Relaxed structures: TlGaSSe

In TlGaSSe, every Ga atom was replaced by Al, Sc or In. Each began in the structure of TlGaSSe, and the atoms and the lattice relaxed within its symmetry.

TlGaSSe (R3m), relaxed in PBEsol (Quantum ESPRESSO):
{"group": "R3m", "cell": {"a": 3.711, "c": 22.277}, "sites": [["Ga", "3a", 0, 0, 0.0029], ["S", "3a", 0, 0, 0.729], ["Se", "3a", 0, 0, 0.272], ["Tl", "3a", 0, 0, 0.4961]]}

TlGaSSe (R3m), relaxed in AM05 (VASP):
{"group": "R3m", "cell": {"a": 3.717, "c": 22.456}, "sites": [["Ga", "3a", 0, 0, 0.9972], ["S", "3a", 0, 0, 0.2716], ["Se", "3a", 0, 0, 0.7274], ["Tl", "3a", 0, 0, 0.5038]]}

TlGaSSe (R3m), relaxed in r2SCAN (GPAW):
{"group": "R3m", "cell": {"a": 3.731, "c": 22.849}, "sites": [["Ga", "3a", 0, 0, 0.0026], ["S", "3a", 0, 0, 0.7291], ["Se", "3a", 0, 0, 0.2748], ["Tl", "3a", 0, 0, 0.4936]]}

TlGaSSe (R3m), relaxed in PBE (SIESTA):
{"group": "R3m", "cell": {"a": 3.813, "c": 23.045}, "sites": [["Ga", "3a", 0, 0, 0.0028], ["S", "3a", 0, 0, 0.7289], ["Se", "3a", 0, 0, 0.274], ["Tl", "3a", 0, 0, 0.4943]]}

TlInSSe (R3m), relaxed in AM05 (VASP):
{"group": "R3m", "cell": {"a": 3.944, "c": 22.428}, "sites": [["In", "3a", 0, 0, 0.997], ["S", "3a", 0, 0, 0.2677], ["Se", "3a", 0, 0, 0.7327], ["Tl", "3a", 0, 0, 0.5025]]}

TlInSSe (R3m), relaxed in r2SCAN (GPAW):
{"group": "R3m", "cell": {"a": 3.953, "c": 22.707}, "sites": [["In", "3a", 0, 0, 0.0028], ["S", "3a", 0, 0, 0.7318], ["Se", "3a", 0, 0, 0.2681], ["Tl", "3a", 0, 0, 0.4972]]}

TlInSSe (R3m), relaxed in PBE (SIESTA):
{"group": "R3m", "cell": {"a": 4.036, "c": 22.896}, "sites": [["In", "3a", 0, 0, 0.0029], ["S", "3a", 0, 0, 0.7325], ["Se", "3a", 0, 0, 0.2685], ["Tl", "3a", 0, 0, 0.4961]]}

TlAlSSe (R3m), held on the lattice of TlGaSSe, relaxed in PBEsol (Quantum ESPRESSO):
{"group": "R3m", "cell": {"a": 3.711, "c": 22.278}, "sites": [["Al", "3a", 0, 0, 0.0031], ["S", "3a", 0, 0, 0.7259], ["Se", "3a", 0, 0, 0.2727], ["Tl", "3a", 0, 0, 0.4983]]}
